Relaxed structures: LaTi15Ni8

A second La atom was put on Ti sites at different distances from the first, in La-doped Ti2Ni. All runs used one cell of 24 atoms, in which the atoms and the lattice relaxed.

LaTi15Ni8 (Imm2), relaxed in r2SCAN:
{"group": "Imm2", "cell": {"a": 8.015, "b": 8.046, "c": 11.365}, "sites": [["La", "2b", 0, 0.5, 0.9342], ["Ni", "4c", 0.1673, 0, 0.4102], ["Ni", "4c", 0.1779, 0.5, 0.3424], ["Ni", "4d", 0, 0.1779, 0.5854], ["Ni", "4d", 0, 0.3231, 0.1655], ["Ti", "2a", 0, 0, 0.1869], ["Ti", "2a", 0, 0, 0.8175], ["Ti", "2b", 0, 0.5, 0.5624], ["Ti", "4c", 0.2417, 0, 0.634], ["Ti", "4d", 0, 0.2513, 0.3743], ["Ti", "8e", 0.1934, 0.3062, 0.7418], ["Ti", "8e", 0.1935, 0.1808, 0.0021]]}

LaTi15Ni8 (Imm2), relaxed in PBEsol:
{"group": "Imm2", "cell": {"a": 7.977, "b": 7.979, "c": 11.241}, "sites": [["La", "2b", 0, 0.5, 0.5659], ["Ni", "4c", 0.1723, 0.5, 0.3331], ["Ni", "4c", 0.1766, 0, 0.4148], ["Ni", "4d", 0, 0.1661, 0.5887], ["Ni", "4d", 0, 0.3267, 0.1599], ["Ti", "2a", 0, 0, 0.1826], ["Ti", "2a", 0, 0, 0.8135], ["Ti", "2b", 0, 0.5, 0.9381], ["Ti", "4c", 0.2493, 0.5, 0.1256], ["Ti", "4d", 0, 0.2412, 0.3674], ["Ti", "8e", 0.1803, 0.1941, 0.9974], ["Ti", "8e", 0.1942, 0.3052, 0.7578]]}

LaTi7Ni4 (Cm), close pair, relaxed in r2SCAN:
{"group": "Cm", "cell": {"a": 13.606, "b": 8.379, "c": 8.011, "beta": 122.67}, "sites": [["La", "2a", 0.1271, 0.5, 0.3718], ["La", "2a", 0.4262, 0, 0.9144], ["Ni", "2a", 0.3272, 0.5, 0.1833], ["Ni", "2a", 0.3642, 0.5, 0.5475], ["Ni", "2a", 0.3788, 0, 0.2029], ["Ni", "2a", 0.4228, 0, 0.5662], ["Ni", "4b", 0.0935, 0.2941, 0.6121], ["Ni", "4b", 0.1603, 0.2871, 0.1397], ["Ti", "2a", 0.068, 0, 0.5686], ["Ti", "2a", 0.133, 0.5, 0.8761], ["Ti", "2a", 0.1874, 0, 0.1856], ["Ti", "2a", 0.3223, 0.5, 0.8371], ["Ti", "4b", 0.2431, 0.1874, 0.5461], ["Ti", "4b", 0.2481, 0.2028, 0.9409], ["Ti", "4b", 0.379, 0.2504, 0.3818], ["Ti", "4b", 0.4981, 0.3336, 0.1918], ["Ti", "4b", 0.4993, 0.3217, 0.8109]]}

LaTi7Ni4 (Cm), close pair, relaxed in PBEsol (doubtful: it relaxed to a cell whose proportions differ from the given one's by over 8%):
{"group": "Cm", "cell": {"a": 13.423, "b": 8.314, "c": 7.958, "beta": 122.54}, "sites": [["La", "2a", 0.1263, 0.5, 0.373], ["La", "2a", 0.4265, 0, 0.916], ["Ni", "2a", 0.326, 0.5, 0.1836], ["Ni", "2a", 0.3628, 0.5, 0.546], ["Ni", "2a", 0.3801, 0, 0.2049], ["Ni", "2a", 0.4224, 0, 0.5644], ["Ni", "4b", 0.0935, 0.2954, 0.6113], ["Ni", "4b", 0.1602, 0.29, 0.1397], ["Ti", "2a", 0.0684, 0, 0.57], ["Ti", "2a", 0.1313, 0.5, 0.8735], ["Ti", "2a", 0.1866, 0, 0.1832], ["Ti", "2a", 0.3219, 0.5, 0.8375], ["Ti", "4b", 0.2444, 0.1867, 0.5451], ["Ti", "4b", 0.2493, 0.2049, 0.9412], ["Ti", "4b", 0.3787, 0.2512, 0.3813], ["Ti", "4b", 0.4988, 0.3334, 0.1942], ["Ti", "4b", 0.4989, 0.3209, 0.8113]]}

LaTi7Ni4 (I-4m2), middle pair, relaxed in r2SCAN:
{"group": "I-4m2", "cell": {"a": 8.296, "c": 10.979}, "sites": [["La", "4f", 0, 0.5, 0.6032], ["Ni", "8i", 0, 0.1514, 0.5935], ["Ni", "8i", 0, 0.3303, 0.1648], ["Ti", "4e", 0, 0, 0.1897], ["Ti", "8g", 0.1832, 0.1832, 0], ["Ti", "8h", 0.2132, 0.2868, 0.75], ["Ti", "8i", 0, 0.2542, 0.3826]]}

LaTi7Ni4 (I-4m2), middle pair, relaxed in PBEsol:
{"group": "I-4m2", "cell": {"a": 8.234, "c": 10.867}, "sites": [["La", "4f", 0, 0.5, 0.1028], ["Ni", "8i", 0, 0.1518, 0.0939], ["Ni", "8i", 0, 0.3319, 0.6652], ["Ti", "4e", 0, 0, 0.3105], ["Ti", "8g", 0.1833, 0.1833, 0.5], ["Ti", "8h", 0.2132, 0.2868, 0.25], ["Ti", "8i", 0, 0.2547, 0.8833]]}

LaTi7Ni4 (Imm2), far pair, relaxed in r2SCAN:
{"group": "Imm2", "cell": {"a": 8.153, "b": 8.154, "c": 11.466}, "sites": [["La", "2a", 0, 0, 0.1816], ["La", "2b", 0, 0.5, 0.9314], ["Ni", "4c", 0.1635, 0, 0.4191], ["Ni", "4c", 0.1739, 0.5, 0.3393], ["Ni", "4d", 0, 0.1738, 0.5893], ["Ni", "4d", 0, 0.3364, 0.169], ["Ti", "2a", 0, 0, 0.8158], ["Ti", "2b", 0, 0.5, 0.5658], ["Ti", "4c", 0.2447, 0, 0.6338], ["Ti", "4d", 0, 0.2554, 0.3838], ["Ti", "8e", 0.1854, 0.2979, 0.7421], ["Ti", "8e", 0.202, 0.1854, 0.9921]]}

LaTi7Ni4 (Imm2), far pair, relaxed in PBEsol:
{"group": "Imm2", "cell": {"a": 8.136, "b": 8.136, "c": 11.218}, "sites": [["La", "2a", 0, 0, 0.1801], ["La", "2b", 0, 0.5, 0.9298], ["Ni", "4c", 0.1612, 0, 0.4175], ["Ni", "4c", 0.1723, 0.5, 0.3393], ["Ni", "4d", 0, 0.1722, 0.5893], ["Ni", "4d", 0, 0.3387, 0.1674], ["Ti", "2a", 0, 0, 0.8167], ["Ti", "2b", 0, 0.5, 0.5667], ["Ti", "4c", 0.2437, 0, 0.6321], ["Ti", "4d", 0, 0.2564, 0.3821], ["Ti", "8e", 0.1867, 0.296, 0.7439], ["Ti", "8e", 0.204, 0.1867, 0.9939]]}
